Computed properties of BeHgZn2Se4 (R3m)

This crystal was modelled from BeHgZn2S4 (R3m; itself made from BeZn3S4 by substitution) by replacing S by Se.

Method
PBEsol: plane-wave DFT (VASP), gave the structure
HSE06: hybrid DFT (VASP), at the PBEsol geometry
PET-OMAD-S: machine-learned potential, relaxed for itself

Computing times, on virtual CPUs of a shared Intel Xeon server
Method | k-points | One run
PBEsol (VASP) | 7×7×7 | 2.4 min on 1 CPU
r2SCAN (VASP) | 7×7×7 | 3 min on 4 CPUs
CAM-B3LYP (VASP) | 4×4×4 | 4.6 min on 16 CPUs
HSE06 (VASP) | 4×4×4 | 5.1 min on 16 CPUs
PET-OMAD-S | n/a | under 1 s on 1 CPU
One run is the wall time to compute the 8-atom cell from scratch, at fixed geometry with those k-points, plus any analysis of its bands, orbitals and charges, which differs between methods. Semilocal runs correct the energies, forces and stresses of HSE06 (VASP) for a coarse k-mesh, and a single run's time leaves them out.

Spin-orbit coupling is left out of the properties listed below, though the crystal holds Hg. The HSE06 k-mesh is coarse, which can put its gap about 0.05 eV off.

Structure
The crystal is trigonal (R3m). Its primitive cell in JSON:
{"lattice_angstrom": [[-3.9684, 0.0, 0.0], [1.9842, -3.4367, 0.0], [1.9842, 1.1456, 13.1966]], "species": ["Be", "Se", "Se", "Se", "Se", "Zn", "Zn", "Hg"], "fractional": [[0.4929, 0.7465, 0.2394], [0.8828, 0.9414, 0.8241], [0.3851, 0.1925, 0.5776], [0.8571, 0.4286, 0.2857], [0.3813, 0.6906, 0.0719], [0.0052, 0.0026, 0.0078], [0.5071, 0.2535, 0.7606], [0.9886, 0.4943, 0.4829]]}

Properties
Property | Method and value
Band gap (eV) | PBEsol gives 0.35, HSE06 gives 1.42
Formation energy (eV/atom) | PBEsol gives −0.517, PET-OMAD-S gives −0.530
Volume per atom (Å³) | PBEsol gives 22.50, PET-OMAD-S gives 22.41
Bulk modulus (GPa) | PBEsol gives 62, PET-OMAD-S gives 60

In PBEsol the gap is direct; the valence edge is mainly Se p; the conduction edge is mainly Se s, Zn s and Hg s. CAM-B3LYP typically makes a semiconductor's gap 2.5 eV too wide. The hybrid CAM-B3LYP in the program VASP disagrees on the band gap, giving 4.39 eV.

Stability
At 0 K, PBEsol finds no imaginary vibration at the zone centre, though PET-OMAD-S finds a vibration that is very soft or unstable.